Computed properties of FeTi2O3Se (Cm)

FeTi2O3Se was built from FeTi2S3Se (Cm; itself made from FeTi2S4 by substitution) by replacing S by O.

Method
VASP relaxed the cell in PBEsol, with PBE PAW potentials (O, Ti_sv, Fe, Se), a 520 eV cutoff, Gaussian smearing of 0.1 eV.

Computing times, on virtual CPUs of a shared server
Method | k-points | One run
PBEsol (VASP) | 12×8×12 | 4 min on 16 CPUs
One run is the wall time to compute the 7-atom cell from scratch, at fixed geometry with those k-points, plus any analysis of its bands, orbitals and charges, which differs between methods.

An atom moved by 1.5 Å as the cell relaxed, so its bonds may not be those that it was built with. The density of states is a broadened average over interpolated bands, and can be 20% or more from the value at the Fermi level itself. The spins were started parallel, and another order may lie lower.

Structure
The crystal is monoclinic (Cm). Its primitive cell in fractional coordinates:
a, b, c = 3.108, 5.376, 5.714 Å; α, β, γ = 110.96°, 105.78°, 90°
O 0.1443 0.9034 0.2886
O 0.6648 0.3801 0.3296
O 0.337 0.7141 0.674
Ti 0.7198 0.7689 0.4396
Ti 0.2578 0.3137 0.5157
Fe 0.9559 0.6924 0.9117
Se 0.9204 0.2274 0.8408

Properties
Method | Formation energy (eV/atom) | Spin moment per atom (μB) | Volume per atom (Å³) | Density of states at E_F (states/eV per atom)
PBEsol | −1.995 | 0.28 | 12.19 | 0.31

It has no band gap in PBEsol, and the states at the Fermi level are mainly Ti d and Fe d.